Relaxed structures: Pd2Ni3

One point defect at a time was put into Pd2Ni3: Ni vacancy (next to 4 Ni and 8 Pd); Pd-on-Ni antisite (next to 4 Ni and 8 Pd). The perfect cell has 25 atoms. Its lattice was held, and the atoms relaxed.

Pd2Ni3 (I4/mmm), spin-polarized, relaxed in PBE (VASP):
{"group": "I4/mmm", "cell": {"a": 2.679, "c": 17.817}, "sites": [["Ni", "2a", 0, 0, 0], ["Ni", "4e", 0, 0, 0.2064], ["Pd", "4e", 0, 0, 0.3971]]}

A neutral Ni vacancy (next to 4 Ni and 8 Pd) in Pd2Ni3 (I4/mmm), 25-atom cell, spin-polarized, relaxed in PBE (VASP):
{"group": "I4/m", "cell": {"a": 5.99, "c": 17.817}, "sites": [["Ni", "4e", 0, 0, 0.2062], ["Ni", "8h", 0.0932, 0.7017, 0.5], ["Ni", "16i", 0.1026, 0.6984, 0.2942], ["Pd", "4e", 0, 0, 0.3963], ["Pd", "16i", 0.0989, 0.7023, 0.1008]]}

A neutral Pd-on-Ni antisite (next to 4 Ni and 8 Pd) in Pd2Ni3 (I4/mmm), 25-atom cell, spin-polarized, relaxed in PBE (VASP):
{"group": "I4/m", "cell": {"a": 5.99, "c": 17.817}, "sites": [["Ni", "4e", 0, 0, 0.2064], ["Ni", "8h", 0.0957, 0.7001, 0.5], ["Ni", "16i", 0.0992, 0.7016, 0.2927], ["Pd", "2a", 0, 0, 0], ["Pd", "4e", 0, 0, 0.3971], ["Pd", "16i", 0.1018, 0.6969, 0.1058]]}
